Relaxed structures: TiRu3

In TiRu3, every Ru atom was replaced by Al, Rh, Ir or Pt. Each began in the structure of TiRu3, and the atoms and the lattice relaxed within its symmetry.

TiRu3 (Pm-3m), relaxed in optB88-vdW (VASP):
{"group": "Pm-3m", "cell": {"a": 3.847}, "sites": [["Ru", "3c", 0, 0.5, 0.5], ["Ti", "1a", 0, 0, 0]]}

TiRu3 (Pm-3m), relaxed in r2SCAN-L (VASP):
{"group": "Pm-3m", "cell": {"a": 3.847}, "sites": [["Ru", "3c", 0, 0.5, 0.5], ["Ti", "1a", 0, 0, 0]]}

TiRu3 (Pm-3m), relaxed in HISS+SOC (our DFT code):
{"group": "Pm-3m", "cell": {"a": 3.792}, "sites": [["Ru", "3c", 0, 0.5, 0.5], ["Ti", "1a", 0, 0, 0]]}

TiAl3 (Pm-3m), relaxed in HISS+SOC (our DFT code):
{"group": "Pm-3m", "cell": {"a": 3.943}, "sites": [["Al", "3c", 0, 0.5, 0.5], ["Ti", "1a", 0, 0, 0]]}

TiRh3 (Pm-3m), relaxed in r2SCAN-L (VASP):
{"group": "Pm-3m", "cell": {"a": 3.845}, "sites": [["Rh", "3c", 0, 0.5, 0.5], ["Ti", "1a", 0, 0, 0]]}

TiRh3 (Pm-3m), relaxed in HISS+SOC (our DFT code):
{"group": "Pm-3m", "cell": {"a": 3.792}, "sites": [["Rh", "3c", 0, 0.5, 0.5], ["Ti", "1a", 0, 0, 0]]}

TiIr3 (Pm-3m), relaxed in r2SCAN-L (VASP):
{"group": "Pm-3m", "cell": {"a": 3.875}, "sites": [["Ir", "3c", 0, 0.5, 0.5], ["Ti", "1a", 0, 0, 0]]}

TiIr3 (Pm-3m), relaxed in HISS+SOC (our DFT code):
{"group": "Pm-3m", "cell": {"a": 3.823}, "sites": [["Ir", "3c", 0, 0.5, 0.5], ["Ti", "1a", 0, 0, 0]]}

TiPt3 (Pm-3m), relaxed in r2SCAN-L (VASP):
{"group": "Pm-3m", "cell": {"a": 3.948}, "sites": [["Pt", "3c", 0, 0.5, 0.5], ["Ti", "1a", 0, 0, 0]]}

TiPt3 (Pm-3m), relaxed in HISS+SOC (our DFT code):
{"group": "Pm-3m", "cell": {"a": 3.894}, "sites": [["Pt", "3c", 0, 0.5, 0.5], ["Ti", "1a", 0, 0, 0]]}

TiAl3 (Pm-3m), held on the lattice of TiRu3, relaxed in r2SCAN (our DFT code):
{"group": "Pm-3m", "cell": {"a": 3.825}, "sites": [["Al", "3c", 0, 0.5, 0.5], ["Ti", "1a", 0, 0, 0]]}

TiAl3 (Pm-3m), held on the lattice of TiRu3, relaxed in PBEsol (our DFT code):
{"group": "Pm-3m", "cell": {"a": 3.805}, "sites": [["Al", "3c", 0, 0.5, 0.5], ["Ti", "1a", 0, 0, 0]]}

TiAl3 (Pm-3m), held on the lattice of TiRu3, relaxed in r2SCAN-L (VASP):
{"group": "Pm-3m", "cell": {"a": 3.847}, "sites": [["Al", "3c", 0, 0.5, 0.5], ["Ti", "1a", 0, 0, 0]]}

TiAl3 (Pm-3m), held on the lattice of TiRu3, relaxed in HSE06 (our DFT code):
{"group": "Pm-3m", "cell": {"a": 3.804}, "sites": [["Al", "3c", 0, 0.5, 0.5], ["Ti", "1a", 0, 0, 0]]}

TiAl3 (Pm-3m), held on the lattice of TiRu3, relaxed in HISS+SOC (our DFT code):
{"group": "Pm-3m", "cell": {"a": 3.792}, "sites": [["Al", "3c", 0, 0.5, 0.5], ["Ti", "1a", 0, 0, 0]]}
